Relaxed structures: CuSnO2

In CuSnO2 at 2 GPa, every Cu atom was replaced by Mg, Zn or Ge. Each began in the structure of CuSnO2, and the atoms and the lattice relaxed at 2 GPa within its symmetry.

GeSnO2 (P4mm), at 2 GPa, relaxed in PBE+D3(BJ):
{"group": "P4mm", "cell": {"a": 3.69, "c": 4.407}, "sites": [["Ge", "1a", 0, 0, 0.2355], ["O", "2c", 0, 0.5, 0.0142], ["Sn", "1b", 0.5, 0.5, 0.7361]]}
